Relaxed structures: V5BGe3

The amount of Pb in V5BGe3 was varied, by putting it in place of one Ge atom in cells of 36 and 18 atoms. In each cell the atoms and the lattice relaxed.

V5BGe3 (P63/mcm), relaxed in r2SCAN+SOC:
{"group": "P6_3/mcm", "cell": {"a": 7.303, "c": 4.903}, "sites": [["B", "2b", 0, 0, 0], ["Ge", "6g", 0, 0.3996, 0.75], ["V", "4d", "1/3", "2/3", 0], ["V", "6g", 0, 0.2434, 0.25]]}

Pb substituting for Ge in V5BGe3 (P63/mcm), 8.33% Pb, relaxed in r2SCAN:
{"group": "Amm2", "cell": {"a": 9.873, "b": 12.698, "c": 7.386}, "sites": [["B", "4c", 0.1285, 0, 0.9975], ["B", "4c", 0.3824, 0, 0.0029], ["Ge", "2b", 0.5, 0, 0.599], ["Ge", "4c", 0.2523, 0, 0.3984], ["Ge", "4d", 0, 0.2, 0.2038], ["Ge", "4e", 0.5, 0.1999, 0.1989], ["Ge", "8f", 0.2519, 0.1984, 0.7976], ["Pb", "2a", 0, 0, 0.6055], ["V", "2a", 0, 0, 0.2306], ["V", "2b", 0.5, 0, 0.2463], ["V", "4c", 0.2599, 0, 0.7633], ["V", "4d", 0, 0.1265, 0.8914], ["V", "4e", 0.5, 0.123, 0.8765], ["V", "8f", 0.1292, 0.1732, 0.4967], ["V", "8f", 0.2522, 0.1212, 0.1213], ["V", "8f", 0.3753, 0.1678, 0.4977]]}

Pb substituting for Ge in V5BGe3 (P63/mcm), 8.33% Pb, relaxed in PBEsol:
{"group": "Amm2", "cell": {"a": 9.816, "b": 12.635, "c": 7.346}, "sites": [["B", "4c", 0.1286, 0, 0.9971], ["B", "4c", 0.3816, 0, 0.0029], ["Ge", "2b", 0.5, 0, 0.5996], ["Ge", "4c", 0.2523, 0, 0.3975], ["Ge", "4d", 0, 0.1999, 0.2038], ["Ge", "4e", 0.5, 0.1996, 0.1986], ["Ge", "8f", 0.2519, 0.1982, 0.7982], ["Pb", "2a", 0, 0, 0.606], ["V", "2a", 0, 0, 0.2311], ["V", "2b", 0.5, 0, 0.2467], ["V", "4c", 0.2598, 0, 0.7618], ["V", "4d", 0, 0.1267, 0.8913], ["V", "4e", 0.5, 0.123, 0.8764], ["V", "8f", 0.1292, 0.173, 0.4969], ["V", "8f", 0.2519, 0.1215, 0.1214], ["V", "8f", 0.3754, 0.1676, 0.498]]}

Pb substituting for Ge in V5BGe3 (P63/mcm), 8.33% Pb, relaxed in r2SCAN+SOC:
{"group": "Amm2", "cell": {"a": 9.872, "b": 12.696, "c": 7.384}, "sites": [["B", "4c", 0.129, 0, 0.9976], ["B", "4c", 0.3817, 0, 0.0027], ["Ge", "2b", 0.5, 0, 0.5989], ["Ge", "4c", 0.2526, 0, 0.3982], ["Ge", "4d", 0, 0.2, 0.2037], ["Ge", "4e", 0.5, 0.2, 0.1989], ["Ge", "8f", 0.2518, 0.1985, 0.7978], ["Pb", "2a", 0, 0, 0.6053], ["V", "2a", 0, 0, 0.2306], ["V", "2b", 0.5, 0, 0.2459], ["V", "4c", 0.2598, 0, 0.7627], ["V", "4d", 0, 0.1262, 0.8913], ["V", "4e", 0.5, 0.1227, 0.8766], ["V", "8f", 0.129, 0.173, 0.4968], ["V", "8f", 0.2522, 0.1213, 0.1214], ["V", "8f", 0.3754, 0.1678, 0.4979]]}

Pb substituting for Ge in V5BGe3 (P63/mcm), 8.33% Pb, relaxed in HSE06:
{"group": "Amm2", "cell": {"a": 9.801, "b": 12.625, "c": 7.355}, "sites": [["B", "4c", 0.1197, 0, 0.0029], ["B", "4c", 0.3706, 0, 0.9984], ["Ge", "2a", 0, 0, 0.5984], ["Ge", "4c", 0.2478, 0, 0.3993], ["Ge", "4d", 0, 0.2, 0.199], ["Ge", "4e", 0.5, 0.1996, 0.2037], ["Ge", "8f", 0.2482, 0.1977, 0.7971], ["Pb", "2b", 0.5, 0, 0.6048], ["V", "2a", 0, 0, 0.2447], ["V", "2b", 0.5, 0, 0.2305], ["V", "4c", 0.2405, 0, 0.763], ["V", "4d", 0, 0.1227, 0.8772], ["V", "4e", 0.5, 0.1267, 0.8907], ["V", "8f", 0.1249, 0.1683, 0.4969], ["V", "8f", 0.2481, 0.1222, 0.1231], ["V", "8f", 0.3711, 0.1737, 0.4962]]}

Pb substituting for Ge in V5BGe3 (P63/mcm), 16.7% Pb, relaxed in r2SCAN:
18
Lattice="0 0 -4.9619 3.7406 -6.3734 0 -3.7406 -6.3734 0" pbc="T T T"
V -0.817 -11.139 -3.721
Ge -2.225 -8.933 -3.721
V -2.006 -6.373 -3.721
Pb 0.771 -6.373 -3.721
Ge -2.225 -3.814 -3.721
V -0.817 -1.608 -3.721
B -3.73 -6.373 -2.477
V -0.047 -8.595 -2.442
V -0.047 -4.151 -2.442
V 0.915 -11.185 -1.24
Ge 2.207 -8.878 -1.24
Ge -0.784 -6.373 -1.24
V 2.025 -6.373 -1.24
Ge 2.207 -3.869 -1.24
V 0.915 -1.562 -1.24
V -0.047 -8.595 -0.039
B -3.73 -6.373 -0.004
V -0.047 -4.151 -0.039

Pb substituting for Ge in V5BGe3 (P63/mcm), 16.7% Pb, relaxed in PBEsol:
18
Lattice="0 0 -4.9315 3.7182 -6.3427 0 -3.7182 -6.3427 0" pbc="T T T"
V -0.816 -11.083 -3.699
Ge -2.212 -8.887 -3.699
V -1.986 -6.343 -3.699
Pb 0.771 -6.343 -3.699
Ge -2.212 -3.798 -3.699
V -0.816 -1.602 -3.699
B -3.71 -6.343 -2.466
V -0.043 -8.55 -2.427
V -0.043 -4.136 -2.427
V 0.906 -11.133 -1.233
Ge 2.2 -8.837 -1.233
Ge -0.787 -6.343 -1.233
V 2.001 -6.343 -1.233
Ge 2.2 -3.848 -1.233
V 0.906 -1.552 -1.233
V -0.043 -8.55 -0.038
B -3.71 -6.343 0
V -0.043 -4.136 -0.038

Pb substituting for Ge in V5BGe3 (P63/mcm), 16.7% Pb, relaxed in r2SCAN+SOC:
18
Lattice="0 0 -4.9613 3.7392 -6.3711 0 -3.7392 -6.3711 0" pbc="T T T"
V -0.817 -11.14 -3.721
Ge -2.224 -8.931 -3.721
V -2.007 -6.371 -3.721
Pb 0.77 -6.371 -3.721
Ge -2.224 -3.811 -3.721
V -0.817 -1.602 -3.721
B -3.728 -6.371 -2.471
V -0.046 -8.59 -2.443
V -0.046 -4.152 -2.443
V 0.915 -11.178 -1.24
Ge 2.208 -8.875 -1.24
Ge -0.786 -6.371 -1.24
V 2.02 -6.371 -1.24
Ge 2.208 -3.867 -1.24
V 0.915 -1.564 -1.24
V -0.046 -8.59 -0.038
B -3.728 -6.371 -0.01
V -0.046 -4.152 -0.038

Pb substituting for Ge in V5BGe3 (P63/mcm), 16.7% Pb, relaxed in HSE06:
18
Lattice="0 0 -4.929 3.7279 -6.3302 0 -3.7279 -6.3302 0" pbc="T T T"
V -0.814 -11.067 -3.697
Ge -2.217 -8.871 -3.697
V -2.006 -6.33 -3.697
Pb 0.761 -6.33 -3.697
Ge -2.217 -3.79 -3.697
V -0.814 -1.594 -3.697
V -0.056 -8.547 -2.423
B -3.71 -6.33 -2.443
V -0.056 -4.113 -2.423
Ge 2.192 -8.802 -1.232
V -2.798 -7.895 -1.232
Ge -0.774 -6.33 -1.232
V 2.023 -6.33 -1.232
V -2.798 -4.765 -1.232
Ge 2.192 -3.858 -1.232
V -0.056 -8.547 -0.041
B -3.71 -6.33 -0.021
V -0.056 -4.113 -0.041
